Relaxed structures: Ti3Ru2Cu

One point defect at a time was put into Ti3Ru2Cu: Cu-on-Ti antisite (next to 8 Ru); Ti-on-Cu antisite; Ti-on-Ru antisite. The perfect cell has 24 atoms. Its lattice was held, and the atoms relaxed.

A neutral Cu-on-Ti antisite (next to 8 Ru) in Ti3Ru2Cu (P4/mmm), 24-atom cell, relaxed in r2SCAN:
{"group": "I4/mmm", "cell": {"a": 6.129, "c": 18.356}, "sites": [["Cu", "2a", 0, 0, 0], ["Cu", "8f", 0.25, 0.25, 0.25], ["Ru", "16m", 0.2465, 0.2465, 0.4144], ["Ti", "2b", 0, 0, 0.5], ["Ti", "4c", 0, 0.5, 0], ["Ti", "4e", 0, 0, 0.1599], ["Ti", "4e", 0, 0, 0.334], ["Ti", "8g", 0, 0.5, 0.1648]]}

A neutral Cu-on-Ti antisite (next to 8 Ru) in Ti3Ru2Cu (P4/mmm), 24-atom cell, relaxed in PBEsol:
{"group": "I4/mmm", "cell": {"a": 6.093, "c": 18.214}, "sites": [["Cu", "2a", 0, 0, 0], ["Cu", "8f", 0.25, 0.25, 0.25], ["Ru", "16m", 0.2465, 0.2465, 0.4144], ["Ti", "2b", 0, 0, 0.5], ["Ti", "4c", 0, 0.5, 0], ["Ti", "4e", 0, 0, 0.1602], ["Ti", "4e", 0, 0, 0.3337], ["Ti", "8g", 0, 0.5, 0.1649]]}

A neutral Ti-on-Cu antisite in Ti3Ru2Cu (P4/mmm), 24-atom cell, relaxed in r2SCAN:
{"group": "I4/mmm", "cell": {"a": 6.129, "c": 18.356}, "sites": [["Cu", "2a", 0, 0, 0], ["Cu", "4c", 0, 0.5, 0], ["Ru", "4e", 0, 0, 0.166], ["Ru", "4e", 0, 0, 0.3329], ["Ru", "8g", 0, 0.5, 0.1667], ["Ti", "2b", 0, 0, 0.5], ["Ti", "8f", 0.25, 0.25, 0.25], ["Ti", "16m", 0.2488, 0.2488, 0.0852]]}

A neutral Ti-on-Cu antisite in Ti3Ru2Cu (P4/mmm), 24-atom cell, relaxed in PBEsol:
{"group": "I4/mmm", "cell": {"a": 6.093, "c": 18.214}, "sites": [["Cu", "2a", 0, 0, 0], ["Cu", "4c", 0, 0.5, 0], ["Ru", "4e", 0, 0, 0.1658], ["Ru", "4e", 0, 0, 0.3327], ["Ru", "8g", 0, 0.5, 0.1666], ["Ti", "2b", 0, 0, 0.5], ["Ti", "8f", 0.25, 0.25, 0.25], ["Ti", "16m", 0.2493, 0.2493, 0.085]]}

A neutral Ti-on-Ru antisite in Ti3Ru2Cu (P4/mmm), 24-atom cell, relaxed in r2SCAN:
{"group": "I4mm", "cell": {"a": 6.129, "c": 18.356}, "sites": [["Cu", "2a", 0, 0, 0.0037], ["Cu", "2a", 0, 0, 0.4961], ["Cu", "4b", 0, 0.5, 0.0012], ["Ru", "2a", 0, 0, 0.1644], ["Ru", "2a", 0, 0, 0.6652], ["Ru", "2a", 0, 0, 0.8344], ["Ru", "4b", 0, 0.5, 0.1645], ["Ru", "4b", 0, 0.5, 0.3343], ["Ti", "2a", 0, 0, 0.3338], ["Ti", "8c", 0.2466, 0.2466, 0.9169], ["Ti", "8c", 0.2483, 0.2483, 0.7495], ["Ti", "8c", 0.2489, 0.2489, 0.5841]]}

A neutral Ti-on-Ru antisite in Ti3Ru2Cu (P4/mmm), 24-atom cell, relaxed in PBEsol:
{"group": "I4mm", "cell": {"a": 6.093, "c": 18.214}, "sites": [["Cu", "2a", 0, 0, 0.0025], ["Cu", "2a", 0, 0, 0.4973], ["Cu", "4b", 0, 0.5, 0.001], ["Ru", "2a", 0, 0, 0.1644], ["Ru", "2a", 0, 0, 0.6653], ["Ru", "2a", 0, 0, 0.8344], ["Ru", "4b", 0, 0.5, 0.1647], ["Ru", "4b", 0, 0.5, 0.3344], ["Ti", "2a", 0, 0, 0.3339], ["Ti", "8c", 0.2474, 0.2474, 0.9168], ["Ti", "8c", 0.2485, 0.2485, 0.7496], ["Ti", "8c", 0.2492, 0.2492, 0.5841]]}
